Relaxed structures: CaSn

A uniaxial stress strained CaSn along [001]. Positive strain is tensile. The atoms and the rest of the lattice relaxed, so that the only stress is the imposed one.

CaSn (Cmcm), -2% uniaxial strain along [001], relaxed in PBE (GPAW):
{"group": "Cmcm", "cell": {"a": 4.844, "b": 11.658, "c": 4.303}, "sites": [["Ca", "4c", 0, 0.1346, 0.75], ["Sn", "4c", 0, 0.4144, 0.75]]}

CaSn (Cmcm), -1% uniaxial strain along [001], relaxed in PBE (GPAW):
{"group": "Cmcm", "cell": {"a": 4.83, "b": 11.632, "c": 4.347}, "sites": [["Ca", "4c", 0, 0.1343, 0.75], ["Sn", "4c", 0, 0.4146, 0.75]]}

CaSn (Cmcm), +1% uniaxial strain along [001], relaxed in PBE (GPAW):
{"group": "Cmcm", "cell": {"a": 4.803, "b": 11.581, "c": 4.435}, "sites": [["Ca", "4c", 0, 0.1336, 0.75], ["Sn", "4c", 0, 0.4151, 0.75]]}

CaSn (Cmcm), +2% uniaxial strain along [001], relaxed in PBE (GPAW):
{"group": "Cmcm", "cell": {"a": 4.79, "b": 11.555, "c": 4.479}, "sites": [["Ca", "4c", 0, 0.1333, 0.75], ["Sn", "4c", 0, 0.4153, 0.75]]}

CaSn (Cmcm), +2% uniaxial strain along [001], other dimensions held, relaxed in PBE (GPAW):
{"group": "Cmcm", "cell": {"a": 4.816, "b": 11.607, "c": 4.479}, "sites": [["Ca", "4c", 0, 0.1332, 0.75], ["Sn", "4c", 0, 0.4154, 0.75]]}
